Monoclinic Nb4Co3Ni3Cu2 from first principles

This crystal was modelled from Nb2Co3Al (P63/mmc) by replacing 50% of the Co by Ni in an ordered pattern, then replacing Al by Cu.

Method
The DFT code relaxed the cell in r2SCAN, with the DFT code's soft PAW datasets, plane waves to 500 eV, Gaussian smearing of 0.1 eV. A copy was also relaxed with the hybrid HSE06, PBEsol and the machine-learned potential PET-OMat-S.

Computing times, on virtual CPUs of a shared AMD EPYC server
Method | k-points | One run
r2SCAN | 7×7×4 | 3.6 min on 1 CPU
PBEsol | 7×7×4 | 1.9 min on 1 CPU
r2SCAN (second run) | 7×7×4 | 2.9 min on 1 CPU
HSE06 | 7×7×4 | 2.2 min on 8 CPUs
PET-OMat-S | n/a | under 1 s on 1 CPU
One run is the wall time to compute the 12-atom cell from scratch, at fixed geometry with those k-points, plus any analysis of its bands, orbitals and charges, which differs between methods.

The properties listed below are for a state with no moment on Co or Ni. HSE06 tends to make a metal's bands too wide and its moments too large, so a GGA is often nearer to measurement. The density of states is a broadened average over interpolated bands, and can be 20% or more from the value at the Fermi level itself.

Properties
Property | Method and value
Formation energy (eV/atom) | r2SCAN gives −0.038, HSE06 gives 0.201, PBEsol gives −0.135, PET-OMat-S gives −0.100
Volume per atom (Å³) | r2SCAN gives 12.76, HSE06 gives 12.74, PBEsol gives 12.57, PET-OMat-S gives 13.10
Bulk modulus (GPa) | PET-OMat-S gives 187
Density of states within 0.4 eV of E_F (states/eV per atom) | r2SCAN gives 1.18, HSE06 gives 0.79, PBEsol gives 1.23

It has no band gap in r2SCAN, and the states at the Fermi level are mainly Nb d and Co d. It has none in HSE06 either.

Stability
At 0 K, PET-OMat-S finds no imaginary vibration in a supercell of 48 atoms.

Structure
Monoclinic, Pm (No. 6), with a = 4.779 Å, b = 7.675 Å, c = 4.803 Å, β = 119.7°
Cu 2c (0.001, 0.251, 0.001)
Ni 1b (0.832, 1/2, 0.168), 1a (0.171, 0, 0.838), 1b (0.337, 1/2, 0.159)
Co 1a (0.659, 0, 0.825), 1b (0.824, 1/2, 0.655), 1a (0.155, 0, 0.337)
Nb 2c (0.339, 0.307, 0.668), 2c (0.671, 0.188, 0.341)